Relaxed structures: MgZnSSe

Films of MgZnSSe with (11-20) faces were cut to different thicknesses. Each has the bulk's composition, and bare surfaces. Indices refer to the conventional cell of the ordered crystal (P3m1). The in-plane lattice was held at the bulk's, and all atoms relaxed.

The (11-20) surface of MgZnSSe (P3m1), 4.0 Å film, relaxed in PBEsol (VASP):
8
Lattice="6.5759 0 0 0 6.8807 0 0 0 14.9862" pbc="T T F"
Se 5.554 5.691 6.164
S 2.406 1.175 6.535
Zn 3.416 6.113 7.112
Mg 0.132 0.783 7.156
Mg 0.132 4.223 7.831
Zn 3.416 2.672 7.875
S 2.406 4.615 8.452
Se 5.554 2.251 8.823

The (11-20) surface of MgZnSSe (P3m1), 6.0 Å film, relaxed in PBEsol (VASP):
12
Lattice="6.5759 0 0 0 6.8807 0 0 0 16.9724" pbc="T T F"
Se 5.631 5.552 6.233
S 2.501 1.218 6.505
Mg 0.155 0.853 6.716
Zn 3.455 6.107 6.974
Zn 3.085 2.292 8.486
Se 5.596 2.258 8.486
S 2.442 4.628 8.486
Mg 6.492 4.646 8.486
Zn 3.455 6.107 9.999
Mg 0.155 0.853 10.256
S 2.501 1.218 10.467
Se 5.631 5.552 10.739

The (11-20) surface of MgZnSSe (P3m1), 7.9 Å film, relaxed in PBEsol (VASP):
16
Lattice="6.5759 0 0 0 6.8807 0 0 0 18.9586" pbc="T T F"
Se 5.627 5.6 6.125
S 2.513 1.184 6.574
Mg 0.175 0.823 6.838
Zn 3.51 6.094 7.062
Mg 6.555 4.611 8.271
Zn 3.134 2.321 8.466
S 2.459 4.615 8.501
Se 5.618 2.276 8.553
Se 5.618 5.716 10.406
S 2.459 1.175 10.457
Zn 3.134 5.761 10.492
Mg 6.555 1.17 10.688
Zn 3.51 2.653 11.896
Mg 0.175 4.264 12.121
S 2.513 4.624 12.385
Se 5.627 2.159 12.834
